Relaxed structures: MgCdHg3S5

The amount of Ag in MgCdHg3S5 was varied, by putting it in place of one Hg atom (site 3 of 3) in cells of 50 and 20 atoms. In each cell the atoms and the lattice relaxed.

Ag substituting for Hg (site 3 of 3) in MgCdHg3S5 (Imm2), 6.67% Ag, relaxed in r2SCAN:
50
Lattice="-8.2867 4.1389 0 -4.1438 -8.2787 0 -6.2153 -2.0699 14.6101" pbc="T T T"
Mg -6.22 -6.212 0.029
Mg -10.354 -2.067 0.029
Mg -6.22 -2.074 0.027
Mg -2.072 -2.07 0.035
Mg -6.21 2.073 0.027
S -8.287 -6.176 1.314
S -4.144 -6.209 1.344
S -8.287 -2.103 1.314
S -4.145 -2.079 1.347
S -8.285 2.078 1.347
Ag -8.287 -4.14 2.798
Hg -8.276 -0.061 2.781
Hg -4.154 0.06 2.781
Hg -12.371 -4.133 2.885
Hg -4.203 -4.146 2.885
S -6.226 -8.275 4.327
S -10.305 -4.14 4.335
S -6.269 -4.139 4.335
S -10.348 -0.005 4.327
S -6.215 0 4.333
Cd -10.366 -6.194 5.786
Cd -6.218 -6.195 5.787
Cd -10.356 -2.084 5.787
Cd -6.208 -2.085 5.786
Cd -10.359 2.069 5.783
S -12.436 -6.208 7.273
S -8.291 -6.221 7.272
S -12.43 -2.07 7.27
S -8.283 -2.058 7.272
S -4.138 -2.071 7.273
Hg -8.285 -8.285 8.787
Hg -12.436 -4.136 8.78
Hg -8.287 -4.14 8.757
Hg -12.425 -0.004 8.78
Hg -8.29 0.006 8.787
S -10.359 -8.279 10.285
S -14.501 -4.143 10.29
S -10.355 -4.132 10.275
S -6.219 -4.147 10.275
S -10.359 0.003 10.29
Hg -14.502 -6.21 11.822
Hg -10.355 -6.198 11.792
Hg -14.503 -2.07 11.81
Hg -10.358 -2.07 11.81
Hg -6.219 -2.081 11.792
S -16.585 -6.206 13.299
S -12.42 -6.213 13.299
S -8.292 -6.204 13.303
S -12.43 -2.07 13.302
S -8.282 -2.075 13.303

Ag substituting for Hg (site 3 of 3) in MgCdHg3S5 (Imm2), 6.67% Ag, relaxed in PBEsol:
50
Lattice="-8.2421 4.1139 0 -4.1214 -8.2284 0 -6.1817 -2.0573 14.4353" pbc="T T T"
Mg -6.191 -6.173 0.036
Mg -10.293 -2.056 0.036
Mg -6.191 -2.062 0.033
Mg -2.061 -2.057 0.031
Mg -6.172 2.061 0.033
S -8.243 -6.131 1.336
S -8.242 -2.098 1.336
S -4.121 -6.171 1.35
S -4.122 -2.07 1.352
S -8.242 2.07 1.352
Ag -8.242 -4.114 2.772
Hg -8.231 -0.049 2.761
Hg -4.132 0.048 2.761
Hg -12.314 -4.105 2.868
Hg -4.17 -4.124 2.868
S -6.195 -8.224 4.285
S -10.239 -4.115 4.272
S -6.246 -4.114 4.272
S -10.289 -0.005 4.285
S -6.182 0 4.288
Cd -10.308 -6.151 5.714
Cd -6.185 -6.15 5.717
Cd -10.3 -2.079 5.717
Cd -6.177 -2.078 5.714
Cd -10.303 2.057 5.723
S -12.365 -6.17 7.185
S -8.247 -6.179 7.184
S -12.363 -2.057 7.18
S -4.12 -2.059 7.185
S -8.238 -2.05 7.184
Hg -8.241 -8.232 8.672
Hg -12.368 -4.11 8.669
Hg -8.242 -4.114 8.655
Hg -12.359 -0.005 8.669
Hg -8.244 0.003 8.672
S -10.301 -4.108 10.146
S -6.184 -4.12 10.146
S -10.303 -8.229 10.152
S -14.424 -4.117 10.156
S -10.303 0.002 10.156
Hg -10.302 -6.164 11.643
Hg -6.183 -2.064 11.643
Hg -14.424 -6.172 11.663
Hg -14.423 -2.058 11.656
Hg -10.303 -2.057 11.656
S -16.492 -6.169 13.12
S -12.357 -6.175 13.12
S -8.246 -6.169 13.123
S -12.363 -2.057 13.125
S -8.239 -2.059 13.123

Ag substituting for Hg (site 3 of 3) in MgCdHg3S5 (Imm2), 16.7% Ag, spin-polarized, relaxed in r2SCAN:
20
Lattice="4.1441 4.1362 0 4.1102 -4.1023 0 2.0721 2.0681 -14.6355" pbc="T T T"
Mg 4.127 0.017 -14.58
Mg 4.144 4.136 -14.585
S 6.194 0.007 -13.276
S 6.205 4.163 -13.276
Ag 2.072 2.068 -11.811
Hg 6.199 2.085 -11.795
S 4.106 2.079 -10.317
S 8.292 2.091 -10.317
Cd 4.127 0.017 -8.863
Cd 4.144 4.136 -8.858
S 6.19 0.026 -7.361
S 6.209 4.144 -7.361
Hg 2.072 2.068 -5.851
Hg 6.199 2.085 -5.848
S 4.119 -2.04 -4.337
S 4.135 2.074 -4.337
Hg 4.127 0.017 -2.797
Hg 4.144 4.136 -2.811
S 2.059 0.007 -1.305
S 6.195 0.027 -1.305

Ag substituting for Hg (site 3 of 3) in MgCdHg3S5 (Imm2), 16.7% Ag, spin-polarized, relaxed in PBEsol:
20
Lattice="4.121 4.1123 0 4.0823 -4.0736 0 2.0605 2.0562 -14.4584" pbc="T T T"
Mg 4.102 0.019 -14.393
Mg 4.121 4.112 -14.399
S 6.155 0 -13.079
S 6.169 4.151 -13.079
Ag 2.06 2.056 -11.655
Hg 6.162 2.075 -11.639
S 4.071 2.068 -10.198
S 8.253 2.083 -10.198
Cd 4.102 0.019 -8.76
Cd 4.121 4.112 -8.756
S 6.151 0.031 -7.277
S 6.173 4.12 -7.277
Hg 2.06 2.056 -5.79
Hg 6.162 2.075 -5.781
S 4.094 -2.026 -4.294
S 4.109 2.065 -4.294
Hg 4.102 0.019 -2.777
Hg 4.121 4.112 -2.783
S 2.049 0.008 -1.306
S 6.155 0.031 -1.306
